Crystal record: MoSn2Se6 (C2/m)

MoSn2Se6 was modelled from MoSn2S6 (C2/m; itself made from SnS2 by substitution) by replacing S by Se.

The geometry is from rev-vdW-DF2 (VASP, 450 eV cutoff) under symmetry constraints. Single-point runs followed with the hybrid HSE06 (VASP), r2SCAN+rVV10 (VASP) and LDA (GPAW).

Computing times, on virtual CPUs of a shared Intel Xeon server
Method | k-points | One run
rev-vdW-DF2 (VASP) | 9×6×9 | not given
LDA (GPAW) | 9×6×9 | 10 min on 8 CPUs
r2SCAN+rVV10 (VASP) | 9×6×9 | not given
HSE06 (VASP) | 5×3×5 | not given
One run is the wall time to compute the 9-atom cell from scratch, at fixed geometry with those k-points, plus any analysis of its bands, orbitals and charges, which differs between methods.

A machine-learned potential finds that this structure, once disturbed, distorts and gains at least 11 meV per atom. The density of states is a broadened average over interpolated bands, and can be 20% or more from the value at the Fermi level itself. The spins were started parallel, and another order may lie lower.

Formation energy (eV/atom): rev-vdW-DF2 gives −0.313
Spin moment per atom (μB): rev-vdW-DF2 gives 0.06, HSE06 gives 0.17, r2SCAN+rVV10 gives 0.16, LDA gives 0.00
Volume per atom (Å³): rev-vdW-DF2 gives 24.27
Density of states at E_F (states/eV per atom): rev-vdW-DF2 gives 0.55, r2SCAN+rVV10 gives 0.28, LDA gives 0.62

It has no band gap in rev-vdW-DF2, and the states at the Fermi level are mainly Mo d and Se p.

The crystal is monoclinic (C2/m). Its primitive cell in fractional coordinates:
a, b, c = 3.674, 5.771, 10.472 Å; α, β, γ = 91.9°, 100.1°, 90°
Se 0.7211 0.7173 0.4421
Se 0.2789 0.2827 0.5579
Se 0.05 0.7433 0.0999
Se 0.5996 0.264 0.1993
Se 0.4004 0.736 0.8007
Se 0.95 0.2567 0.9001
Mo 0.5 0 0
Sn 0.8323 0.9997 0.6646
Sn 0.1677 0.0003 0.3354